Crystal record: Eu12Co6In (Im-3)

The starting structure is that of Sm12Co6In (Im-3), with Sm replaced by Eu.

Method
VASP relaxed the atoms and the lattice in PBE+U, with PBE PAW potentials (Co, In_d, Eu), a 520 eV cutoff, Gaussian smearing of 0.1 eV, U = 6 eV on Eu f and 4×4×4 k-points along the computed cell's own vectors. The spins are collinear and spin–orbit coupling is left out, so no moment has an orbital part. An atom's moment is the part within a sphere round it, so the atoms' moments needn't add up to the cell's. In a test, such moments on V to Ni lay typically 0.2 to 0.4 μB from measured ordered moments. In a test, a search of spin orders like the one below ended with antiparallel spins for three in four known antiferromagnets, and with parallel ones for seven in eight ferromagnets.

Computing times, on virtual CPUs of a shared Intel Xeon server
Method | k-points | Work | Runs | Total CPU time
PBE+U (VASP) | 4×4×4 | 1 cell of 19 atoms, relaxed | 5 | 39 h
A total includes any relaxation, mostly from another method's geometry, and further runs for band edges, spin states, other properties or references, whose cells and meshes can differ.

The PBE+U formation energy is against the pure elements, each relaxed by the same method, and has no fitted corrections. In a test on known compounds, such values lay typically 0.05 eV per atom from measured enthalpies, and over 0.18 in one case of ten.

Structure
The crystal is cubic (Im-3). Its 19-atom cell in extended XYZ format, in Å:
19
Lattice="-5.2604 5.2604 5.2604 5.2604 -5.2604 5.2604 5.2604 5.2604 -5.2604" pbc="T T T"
Co 0 5.26 4.176
Co 5.26 0 1.085
Co 5.26 4.176 0
Co 0 1.085 5.26
Co 4.176 0 5.26
Co 1.085 5.26 0
In 0 0 0
Eu 2.067 3.303 5.26
Eu 3.194 1.957 0
Eu 7.327 1.957 0
Eu -2.067 3.303 5.26
Eu 3.303 5.26 2.067
Eu 1.957 0 3.194
Eu 1.957 0 7.327
Eu 3.303 5.26 -2.067
Eu 5.26 2.067 3.303
Eu 0 3.194 1.957
Eu 5.26 -2.067 3.303
Eu 0 7.327 1.957

Spin moments in μB, in the same order of atoms:
PBE+U: −1.45 −1.45 −1.45 −1.45 −1.45 −1.45 0.06 6.84 6.84 6.84 6.84 6.84 6.84 6.84 6.84 6.84 6.84 6.84 6.84

Results
Net spin moment of the 19-atom cell: PBE+U gives 81.92 μB
Formation energy: PBE+U gives 0.098 eV/atom
Volume: PBE+U gives 30.64 Å³ per atom

In PBE+U the state given has antiparallel spins that don't cancel, and no gap or one of under 0.1 eV. Its spins started with sizes of 2.5 μB on Co and 7 μB on Eu. The crystal was first relaxed from a start with the spin of Eu opposed to those of the 3d metals, and one other pattern of signs was then tried at that geometry. The first state is the one given. The other had parallel spins, with a net moment of 93.39 μB for this cell, and lay 61 meV per atom of Co or Eu above it. An order that wasn't tried may lie lower. The relaxation kept the symmetry of the atoms and their starting spins. Any distortions of under 0.02 Å were then averaged out.

As the formation energy is positive, the crystal is unstable against its elements in this method.